Relaxed structures: InGa3Te2Se2

One point defect at a time was put into InGa3Te2Se2: Se vacancy (site 2 of 2); Ga-on-Se antisite (site 2 of 2); In interstitial. The perfect cell has 32 atoms. Its lattice was held, and the atoms relaxed.

InGa3Te2Se2 (P3m1), relaxed in PBE+D3(BJ) (GPAW):
{"group": "P3m1", "cell": {"a": 3.996, "c": 16.401}, "sites": [["Ga", "1a", 0, 0, 0.9156], ["Ga", "1c", "2/3", "1/3", 0.4262], ["Ga", "1c", "2/3", "1/3", 0.5765], ["In", "1a", 0, 0, 0.0743], ["Se", "1b", "1/3", "2/3", 0.3608], ["Se", "1b", "1/3", "2/3", 0.6418], ["Te", "1c", "2/3", "1/3", 0.1695], ["Te", "1c", "2/3", "1/3", 0.8353]]}

A neutral Se vacancy (site 2 of 2) in InGa3Te2Se2 (P3m1), 32-atom cell, relaxed in PBE+D3(BJ) (GPAW) (doubtful: the cell, or its vacuum, may be too small for this result):
31
Lattice="3.9963 -6.9217 0 -7.9925 0 0 0 0 -16.4011" pbc="T T T"
In -5.994 -3.454 -15.173
In -1.998 -3.447 -15.22
In -3.987 -0.002 -15.22
In -0.009 -0.002 -15.22
Te -1.998 -5.765 -13.674
Te 1.998 -5.781 -13.636
Te -3.978 -2.294 -13.633
Te -0.017 -2.294 -13.633
Se -3.924 -4.664 -10.629
Se -0.071 -4.664 -10.629
Se -5.994 -1.079 -10.629
Ga -1.998 -5.776 -9.42
Ga 1.998 -5.018 -9.236
Ga -4.655 -2.696 -9.237
Ga 0.659 -2.696 -9.237
Ga -1.998 -5.775 -6.951
Ga 1.998 -5.77 -6.93
Ga -4 -2.316 -6.932
Ga 0.004 -2.316 -6.932
Se -1.998 -1.159 -5.894
Se -3.98 -4.63 -5.839
Se -0.015 -4.63 -5.839
Se -5.994 -1.143 -5.839
Te -1.998 -5.765 -2.722
Te 1.998 -5.758 -2.72
Te -4.001 -2.307 -2.722
Te 0.005 -2.307 -2.722
Ga 0.002 -6.92 -1.411
Ga 3.995 -6.92 -1.411
Ga -5.994 -3.456 -1.382
Ga -1.998 -3.455 -1.411

A neutral Ga-on-Se antisite (site 2 of 2) in InGa3Te2Se2 (P3m1), 32-atom cell, spin-polarized, relaxed in PBE+D3(BJ) (GPAW):
{"group": "P3m1", "cell": {"a": 7.993, "c": 16.401}, "sites": [["Ga", "1a", 0, 0, 0.6484], ["Ga", "1b", "1/3", "2/3", 0.0768], ["Ga", "1c", "2/3", "1/3", 0.4256], ["Ga", "1c", "2/3", "1/3", 0.5763], ["Ga", "3d", 0.1652, 0.3304, 0.5824], ["Ga", "3d", 0.1654, 0.3308, 0.4297], ["Ga", "3d", 0.3317, 0.1658, 0.0813], ["In", "1b", "1/3", "2/3", 0.9154], ["In", "3d", 0.3304, 0.1652, 0.9224], ["Se", "1a", 0, 0, 0.3597], ["Se", "3d", 0.0006, 0.5003, 0.3615], ["Se", "3d", 0.5001, 0.0003, 0.6428], ["Te", "1c", "2/3", "1/3", 0.1608], ["Te", "1c", "2/3", "1/3", 0.8292], ["Te", "3d", 0.1628, 0.3257, 0.8216], ["Te", "3d", 0.1684, 0.3368, 0.1608]]}

A neutral In interstitial in InGa3Te2Se2 (P3m1), 32-atom cell, relaxed in PBE+D3(BJ) (GPAW):
{"group": "P3m1", "cell": {"a": 7.993, "c": 16.401}, "sites": [["Ga", "1a", 0, 0, 0.4405], ["Ga", "1a", 0, 0, 0.5884], ["Ga", "1c", "2/3", "1/3", 0.0707], ["Ga", "3d", 0.003, 0.5015, 0.5819], ["Ga", "3d", 0.0094, 0.5047, 0.4324], ["Ga", "3d", 0.1565, 0.313, 0.0733], ["In", "1c", "2/3", "1/3", 0.269], ["In", "1c", "2/3", "1/3", 0.9144], ["In", "3d", 0.1613, 0.3226, 0.9159], ["Se", "1b", "1/3", "2/3", 0.3597], ["Se", "1b", "1/3", "2/3", 0.6484], ["Se", "3d", 0.3242, 0.1621, 0.372], ["Se", "3d", 0.3383, 0.1692, 0.647], ["Te", "1a", 0, 0, 0.1678], ["Te", "1a", 0, 0, 0.815], ["Te", "3d", 0.0036, 0.5018, 0.8241], ["Te", "3d", 0.0083, 0.5041, 0.1493]]}
